Sb2POBr (P4/nmm)

Sb2POBr was built from Sb2POCl (P4/nmm; itself made from Bi2OS2 by substitution) by replacing Cl by Br.

The geometry is from PBEsol (VASP, 520 eV cutoff) under symmetry constraints. Values from the machine-learned potential SevenNet-0 follow a separate relaxation.

Computing times, on virtual CPUs of a shared server
Method | k-points | One run
PBEsol (VASP) | 9×9×3 | 2.9 min on 2 CPUs
SevenNet-0 | n/a | under 1 s on 1 CPU
One run is the wall time to compute the 10-atom cell from scratch, at fixed geometry with those k-points, plus any analysis of its bands, orbitals and charges, which differs between methods.

A machine-learned potential finds that this structure, once disturbed, distorts and gains at least 43 meV per atom. The density of states is a broadened average over interpolated bands, and can be 20% or more from the value at the Fermi level itself. The formation energy's elemental references include the Br2 molecule and orthorhombic P.

The crystal is tetragonal, P4/nmm (No. 129, origin choice 1), with a = 3.895 Å, c = 14.327 Å. Its sites are O 2b (0, 0, 1/2); P 2c (0, 1/2, 0.0985); Br 2c (1/2, 0, 0.3126); Sb 2c (1/2, 0, 0.0814), 2c (0, 1/2, 0.4190).

Method | Formation energy (eV/atom) | Volume per atom (Å³) | Density of states at E_F (states/eV per atom)
PBEsol | −0.616 | 21.73 | 0.18
SevenNet-0 | −0.598 | 23.98 | n/a

It has no band gap in PBEsol, and the states at the Fermi level are mainly Sb p and P p.

At 0 K, SevenNet-0 finds it unstable, with imaginary vibration at the zone centre (down to 95i cm⁻¹).